Relaxed structures: Ca2Rh3Pt

In Ca2Rh3Pt at 2.5 GPa, every Ca atom was replaced by Mg or Sr. Each began in the structure of Ca2Rh3Pt, and the atoms and the lattice relaxed at 2.5 GPa within its symmetry.

Ca2Rh3Pt (R-3m), at 2.5 GPa, relaxed in LDA (VASP):
{"group": "R-3m", "cell": {"a": 5.194, "c": 12.899}, "sites": [["Ca", "6c", 0, 0, 0.3759], ["Pt", "3a", 0, 0, 0], ["Rh", "9d", 0, 0.5, 0.5]]}

Mg2Rh3Pt (R-3m), at 2.5 GPa, relaxed in r2SCAN (VASP):
{"group": "R-3m", "cell": {"a": 5.103, "c": 12.696}, "sites": [["Mg", "6c", 0, 0, 0.3772], ["Pt", "3a", 0, 0, 0], ["Rh", "9d", 0, 0.5, 0.5]]}

Mg2Rh3Pt (R-3m), at 2.5 GPa, relaxed in PBEsol (GPAW):
{"group": "R-3m", "cell": {"a": 5.097, "c": 12.653}, "sites": [["Mg", "6c", 0, 0, 0.3768], ["Pt", "3a", 0, 0, 0], ["Rh", "9d", 0, 0.5, 0.5]]}

Sr2Rh3Pt (R-3m), at 2.5 GPa, relaxed in r2SCAN (VASP):
{"group": "R-3m", "cell": {"a": 5.41, "c": 13.38}, "sites": [["Pt", "3a", 0, 0, 0], ["Rh", "9d", 0, 0.5, 0.5], ["Sr", "6c", 0, 0, 0.3757]]}

Sr2Rh3Pt (R-3m), at 2.5 GPa, relaxed in PBEsol (GPAW):
{"group": "R-3m", "cell": {"a": 5.374, "c": 13.289}, "sites": [["Pt", "3a", 0, 0, 0], ["Rh", "9d", 0, 0.5, 0.5], ["Sr", "6c", 0, 0, 0.3756]]}

Sr2Rh3Pt (R-3m), at 2.5 GPa, relaxed in LDA (VASP):
{"group": "R-3m", "cell": {"a": 5.316, "c": 13.164}, "sites": [["Pt", "3a", 0, 0, 0], ["Rh", "9d", 0, 0.5, 0.5], ["Sr", "6c", 0, 0, 0.3757]]}
